Computed properties of Mg2AuRh (P4/mmm)

Mg2AuRh was built from Mg2AuAg (P4/mmm) by replacing Ag by Rh.

We optimised the atoms and lattice with plane-wave r2SCAN in our DFT code, keeping the symmetry. For comparison we relaxed it with PBEsol (our DFT code).

Computing times, on virtual CPUs of a shared AMD EPYC server
Method | k-points | One run
r2SCAN (our DFT code) | 8×8×11 | 25 s on 1 CPU
PBEsol (our DFT code) | 8×8×11 | 18 s on 1 CPU
mBEEF (VASP) | 8×8×11 | not given
r2SCAN+rVV10 (VASP) | 8×8×11 | not given
HSE06 (our DFT code) | 7×7×9 | 48 s on 2 CPUs
HISS+SOC (our DFT code) | 7×7×9 | 1.8 min on 8 CPUs
One run is the wall time to compute the 4-atom cell from scratch, at fixed geometry with those k-points, plus any analysis of its bands, orbitals and charges, which differs between methods.

The plasma energy is the unscreened one, from the bands' slopes on the Fermi surface, which was sampled on a fine grid of its own, and not on the k-mesh. It is not the plasmon's energy, which is shifted by transitions between bands. Among metals that have been measured, Drude fits to optical data mostly come within 10% of such values for simple and noble metals. They are up to about 40% lower for transition metals and their compounds, and lower still for strongly correlated ones. The mean over directions is a root mean square. Spin-orbit coupling can matter with Au: in tests on metals with 5d elements, it lowered the plasma energy by 5% typically and 17% at most. The resistivity is only the part that phonons cause in a perfect, ordered crystal, by the Boltzmann equation with harmonic phonons and no thermal expansion. In tests, half of 74 compounds measured 1.1 to 2 times r2SCAN's value, or 1.2 to 2.1 times PBEsol's, in part from their defects. A quarter measured more, carbides often several times as much, and a few about a third less than was computed. Spin-orbit coupling is left out, and can matter with Au: in tests with Ta, W, Re, Ir and Pt, leaving it out put the resistivity 4 to 36% low. The mean over directions is the inverse of the mean conductivity, and is near a polycrystal's value.

The crystal is tetragonal (P4/mmm). Its primitive cell in POSCAR format:
Mg2AuRh
1.0
4.3072 0 0
0 4.3072 0
0 0 3.4145
Mg Rh Au
2 1 1
Direct
0 0.5 0.5
0.5 0 0.5
0 0 0
0.5 0.5 0

Property | r2SCAN | PBEsol
Formation energy (eV/atom) | −0.584 | −0.537
Volume per atom (Å³) | 15.84 | 15.70
Resistivity from phonons at 300 K (mean over directions), in μΩ cm | 6.21 | 6.65
Drude plasma energy (mean over directions), in eV | 4.90 | 4.85

It has no band gap in r2SCAN. It has none in HSE06 or HISS+SOC either.

At 0 K, r2SCAN finds no imaginary vibration in a supercell of 144 atoms.